Relaxed structures: HfTiV2N4

Films of HfTiV2N4 with (11-20) faces were cut to different thicknesses. Each has the bulk's composition, and bare surfaces. The in-plane lattice was held at the bulk's, and all atoms relaxed.

HfTiV2N4 (R3m), relaxed in PBEsol:
{"group": "R3m", "cell": {"a": 3.0, "c": 28.966}, "sites": [["Hf", "3a", 0, 0, 0.2518], ["N", "3a", 0, 0, 0.1214], ["N", "3a", 0, 0, 0.3764], ["N", "3a", 0, 0, 0.6312], ["N", "3a", 0, 0, 0.8714], ["Ti", "3a", 0, 0, 0.495], ["V", "3a", 0, 0, 0.0028], ["V", "3a", 0, 0, 0.75]]}

The (11-20) surface of HfTiV2N4 (R3m), 4.5 Å film, relaxed in r2SCAN:
24
Lattice="9.8585 -0.0054 0 -0.9248 5.1556 0 0 0 15.9999" pbc="T T F"
Hf 2.216 1.287 6.403
N 8.484 0.596 6.535
N 3.186 3.28 6.481
Ti 4.966 0.077 6.604
N 5.878 1.984 6.606
N 0.322 4.498 6.557
V 9.29 2.267 6.78
V 6.784 4.017 6.861
N 3.597 0.701 8
V 7.042 1.311 8
N 0.931 1.808 8
Ti 4.54 2.682 8
N 8.096 3.145 8
Hf 1.732 3.829 8
N 5.268 4.622 8
V -0.867 5.113 8
V 6.784 4.017 9.138
V 9.29 2.267 9.22
Ti 4.966 0.077 9.395
N 5.878 1.984 9.393
N 0.322 4.498 9.443
N 8.484 0.596 9.465
N 3.186 3.28 9.519
Hf 2.216 1.287 9.597

The (11-20) surface of HfTiV2N4 (R3m), 4.5 Å film, relaxed in PBEsol:
24
Lattice="9.8094 0 0 -0.9174 5.1143 0 0 0 15.9999" pbc="T T F"
Hf 2.201 1.274 6.439
N 8.443 0.611 6.521
N 3.176 3.243 6.469
N 0.29 4.414 6.548
Ti 4.978 0.082 6.627
N 5.864 1.983 6.591
V 9.24 2.313 6.785
V 6.735 3.979 6.81
N 3.588 0.697 8
V 7.039 1.311 8
N 0.889 1.791 8
Ti 4.513 2.651 8
N 8.009 3.156 8
Hf 1.742 3.798 8
N 5.309 4.566 8
V -0.876 5.049 8
V 9.24 2.313 9.215
V 6.735 3.979 9.19
Ti 4.978 0.082 9.373
N 5.864 1.983 9.409
N 8.443 0.611 9.479
N 3.176 3.243 9.531
N 0.29 4.414 9.452
Hf 2.201 1.274 9.561

The (11-20) surface of HfTiV2N4 (R3m), 6.0 Å film, relaxed in r2SCAN:
32
Lattice="9.8585 -0.0054 0 -0.9248 5.1556 0 0 0 17.4998" pbc="T T F"
Hf 2.162 1.313 6.367
N 8.456 0.534 6.468
N 3.178 3.255 6.483
N 0.31 4.566 6.52
N 5.908 1.97 6.576
Ti 5.051 0.134 6.659
V 9.226 2.236 6.771
V 6.794 3.926 6.867
Ti 4.54 2.654 7.836
N 3.606 0.716 7.922
V 7.199 1.281 7.905
Hf 1.727 3.886 7.883
V 8.87 5.097 7.883
N 0.836 1.861 7.977
N 8.077 3.195 8.034
N 5.387 4.57 8.018
N 8.54 0.617 9.466
N 5.85 1.992 9.482
N 0.373 4.439 9.523
Hf 2.189 1.308 9.617
V 9.332 2.519 9.617
N 3.144 3.294 9.578
V 6.736 3.859 9.595
Ti 5.002 0.076 9.664
V 7.256 1.348 10.633
V 8.764 4.814 10.729
Ti 4.588 2.712 10.841
N 5.446 4.548 10.924
N 3.64 0.678 11.017
N 0.772 1.988 10.98
N 7.994 3.112 11.031
Hf 1.7 3.891 11.133

The (11-20) surface of HfTiV2N4 (R3m), 6.0 Å film, relaxed in PBEsol:
32
Lattice="9.8094 0 0 -0.9174 5.1143 0 0 0 17.4998" pbc="T T F"
Hf 2.16 1.28 6.418
N 8.429 0.596 6.505
N 3.183 3.227 6.474
N 0.289 4.459 6.498
N 5.888 1.967 6.576
Ti 5.024 0.098 6.669
V 9.207 2.333 6.806
V 6.747 3.924 6.862
N 3.596 0.698 7.92
V 7.145 1.294 7.925
Ti 4.519 2.613 7.87
Hf 1.731 3.833 7.902
V 8.832 5.051 7.885
N 0.815 1.827 7.979
N 8.013 3.177 8.047
N 5.366 4.538 8.026
N 8.472 0.62 9.453
N 5.825 1.98 9.473
N 0.357 4.384 9.521
Ti 4.978 0.056 9.63
Hf 2.19 1.276 9.597
V 9.29 2.493 9.615
N 3.137 3.255 9.58
V 6.686 3.851 9.575
V 7.206 1.367 10.638
V 8.748 4.89 10.694
Ti 4.566 2.656 10.831
N 5.429 4.524 10.924
N 3.641 0.67 11.026
N 0.748 1.902 11.002
N 7.97 3.153 10.995
Hf 1.701 3.837 11.082

The (11-20) surface of HfTiV2N4 (R3m), 7.5 Å film, relaxed in r2SCAN:
40
Lattice="9.8585 -0.0054 0 -0.9248 5.1556 0 0 0 18.9998" pbc="T T F"
Hf 2.112 1.306 6.332
N 8.432 0.491 6.43
N 3.199 3.275 6.477
N 0.303 4.591 6.492
N 5.949 1.965 6.582
Ti 5.089 0.144 6.662
V 9.185 2.196 6.712
V 6.794 3.866 6.84
Ti 4.55 2.663 7.832
Hf 1.687 3.889 7.817
V 9.742 0.088 7.921
N 3.611 0.709 7.891
V 7.304 1.229 8.001
N 0.832 1.903 7.954
N 5.405 4.549 8.005
N 8.056 3.218 8.054
Ti 5.022 0.061 9.5
N 8.525 0.558 9.5
Hf 2.248 1.311 9.5
N 5.882 1.942 9.5
V 9.338 2.504 9.5
N 3.164 3.281 9.5
V 6.6 3.776 9.5
N 0.352 4.504 9.5
N 8.056 3.218 10.946
V 7.304 1.229 10.999
N 0.832 1.903 11.046
N 5.405 4.549 10.995
V 9.742 0.088 11.079
N 3.611 0.709 11.109
Ti 4.55 2.663 11.168
Hf 1.687 3.889 11.183
V 6.794 3.866 12.16
Ti 5.089 0.144 12.337
V 9.185 2.196 12.287
N 5.949 1.965 12.418
N 3.199 3.275 12.523
N 0.303 4.591 12.508
N 8.432 0.491 12.57
Hf 2.112 1.306 12.668

The (11-20) surface of HfTiV2N4 (R3m), 7.5 Å film, relaxed in PBEsol:
40
Lattice="9.8094 0 0 -0.9174 5.1143 0 0 0 18.9998" pbc="T T F"
Hf 2.129 1.261 6.396
N 8.416 0.597 6.496
N 3.192 3.231 6.456
N 0.246 4.466 6.505
N 5.928 1.953 6.603
Ti 5.057 0.1 6.658
V 9.17 2.336 6.775
V 6.775 3.921 6.836
Ti 4.545 2.628 7.84
Hf 1.701 3.821 7.837
N 3.608 0.687 7.902
V 9.709 0.063 7.967
V 7.204 1.221 8.037
N 0.812 1.862 7.957
N 5.379 4.509 8.015
N 7.996 3.187 8.079
Ti 4.984 0.05 9.5
N 8.473 0.581 9.5
Hf 2.228 1.274 9.5
N 5.832 1.941 9.5
V -0.449 2.514 9.5
N 3.156 3.241 9.5
V 6.564 3.782 9.5
N 0.325 4.428 9.5
N 7.996 3.187 10.921
V 9.709 0.063 11.033
V 7.204 1.221 10.963
N 0.812 1.862 11.043
N 5.379 4.509 10.985
N 3.608 0.687 11.098
Ti 4.545 2.628 11.16
Hf 1.701 3.821 11.163
V 9.17 2.336 12.225
V 6.775 3.921 12.164
Ti 5.057 0.1 12.341
N 5.928 1.953 12.397
N 8.416 0.597 12.504
N 3.192 3.231 12.544
N 0.246 4.466 12.495
Hf 2.129 1.261 12.604
